Zr2IClBr4 (Cm)

This crystal was built from ZrIBr2 (Cmcm) by replacing 50% of the I by Cl in an ordered pattern, then rearranging the Cl and I atoms into a pattern of space group Cm.

VASP relaxed the cell in HSE06+D3, with PBE PAW potentials (Cl, Br, Zr_sv, I_GW), a 450 eV cutoff, Gaussian smearing of 0.1 eV, 25% exact exchange screened at 0.2 1/Å, and energies, forces and stresses corrected to twice the k-points along each axis by r2SCAN's change. A copy was also relaxed with r2SCAN+D3(BJ) (VASP).

Computing times, on virtual CPUs of a shared Intel Xeon server
Method | k-points | One run
HSE06+D3 (VASP) | 2×2×2 | 25 min on 16 CPUs
r2SCAN+D3(BJ) (VASP) | 4×4×4 | 6.2 min on 16 CPUs
rMS-RPBEl (VASP) | 4×4×4 | 5.3 min on 16 CPUs
HSE12s (VASP) | 2×2×2 | 19 min on 16 CPUs
One run is the wall time to compute the 24-atom cell from scratch, at fixed geometry with those k-points, plus any analysis of its bands, orbitals and charges, which differs between methods. Semilocal runs correct the energies, forces and stresses of HSE06+D3 (VASP) for a coarse k-mesh, and a single run's time leaves them out.

Spin-orbit coupling is left out of the properties listed below, though the crystal holds I. The formation energy's elemental references include the Br2 molecule and the I2 molecule. HSE06+D3 (VASP): In tests on layered crystals, this functional mostly had a layer's own lattice within 1%, but put the layers 2 to 3% too far apart. The HSE06+D3 k-mesh is coarse, which can put its gap about 0.1 eV off.

Monoclinic, Cm (No. 8), with a = 14.689 Å, b = 12.051 Å, c = 9.496 Å, β = 100.5°
Br 4b (0.3752, 0.3453, 0.989), 4b (0.2003, 0.1559, 0.652), 4b (0.0344, 0.3439, 0.317), 4b (0.2976, 0.3431, 0.357), 4b (0.1387, 0.1590, 0.023), 4b (0.4650, 0.1575, 0.686)
Zr 2a (0.0107, 0, 0.002), 2a (0.3352, 0, 0.659), 2a (0.6682, 0, 0.327), 2a (0.8293, 0, 0.173), 2a (0.1638, 0, 0.840), 2a (0.4940, 0, 0.502)
Cl 2a (0.3399, 0, 0.931), 2a (0.6695, 0, 0.599), 2a (0.9938, 0, 0.733)
I 2a (0.0240, 0, 0.312), 2a (0.3067, 0, 0.354), 2a (0.6423, 0, 0.021)

Property | HSE06+D3 | r2SCAN+D3(BJ)
Band gap (eV) | 1.10 | 0.33
Formation energy (eV/atom) | n/a | −1.779
Volume per atom (Å³) | 34.43 | 32.22

In HSE06+D3 the valence edge is mainly Zr d; the conduction edge is mainly Zr d. Rev-vdW-DF2 in the program VASP disagrees on the band gap, giving 0.00 eV.